Relaxed structures: TlNbO3

In TlNbO3, every Tl atom was replaced by Ag or In. Each began in the structure of TlNbO3, and the atoms and the lattice relaxed within its symmetry.

AgNbO3 (P4mm), unstable to distortion according to a learned potential, relaxed in LDA (GPAW):
{"group": "P4mm", "cell": {"a": 3.868, "c": 3.995}, "sites": [["Ag", "1a", 0, 0, 0.9367], ["Nb", "1b", 0.5, 0.5, 0.4323], ["O", "1b", 0.5, 0.5, 0.8864], ["O", "2c", 0, 0.5, 0.3727]]}

InNbO3 (P4mm), unstable to distortion according to a learned potential, relaxed in HSE06 (VASP):
{"group": "P4mm", "cell": {"a": 3.808, "c": 5.717}, "sites": [["In", "1a", 0, 0, 0.0288], ["Nb", "1b", 0.5, 0.5, 0.4662], ["O", "1b", 0.5, 0.5, 0.7706], ["O", "2c", 0, 0.5, 0.3675]]}
